Relaxed structures: ScHfFe4

One point defect at a time was put into ScHfFe4: Sc vacancy; Fe vacancy; Sc-on-Fe antisite. The perfect cell has 24 atoms. Its lattice was held, and the atoms relaxed.

A neutral Sc vacancy in ScHfFe4 (F-43m), 24-atom cell, spin-polarized, relaxed in PBEsol (VASP):
{"group": "P-43m", "cell": {"a": 6.857}, "sites": [["Fe", "4e", 0.3763, 0.3763, 0.6237], ["Fe", "12i", 0.127, 0.127, 0.6231], ["Hf", "4e", 0.232, 0.232, 0.232], ["Sc", "3c", 0, 0.5, 0.5]]}

A neutral Fe vacancy in ScHfFe4 (F-43m), 24-atom cell, spin-polarized, relaxed in PBEsol (VASP):
{"group": "R3m", "cell": {"a": 9.697, "c": 11.876}, "sites": [["Fe", "9b", 0.0007, 0.5003, 0.3748], ["Fe", "9b", 0.081, 0.1619, 0.5427], ["Fe", "9b", 0.1631, 0.0816, 0.2064], ["Fe", "18c", 0.082, 0.4152, 0.5416], ["Hf", "3a", 0, 0, 0.7501], ["Hf", "9b", 0.0019, 0.5009, 0.7511], ["Sc", "3a", 0, 0, 0.9987], ["Sc", "9b", 0.0015, 0.5008, 0.0005]]}

A neutral Sc-on-Fe antisite in ScHfFe4 (F-43m), 24-atom cell, spin-polarized, relaxed in PBEsol (VASP):
{"group": "R3m", "cell": {"a": 9.697, "c": 11.876}, "sites": [["Fe", "9b", 0.0009, 0.5004, 0.3748], ["Fe", "9b", 0.0854, 0.1707, 0.5459], ["Fe", "9b", 0.1721, 0.0861, 0.2031], ["Fe", "18c", 0.0837, 0.4169, 0.5418], ["Hf", "3a", 0, 0, 0.7524], ["Hf", "9b", 0.0103, 0.5051, 0.7513], ["Sc", "3a", 0, 0, 0.3737], ["Sc", "3a", 0, 0, 0.997], ["Sc", "9b", 0.1707, 0.3413, 0.3335]]}
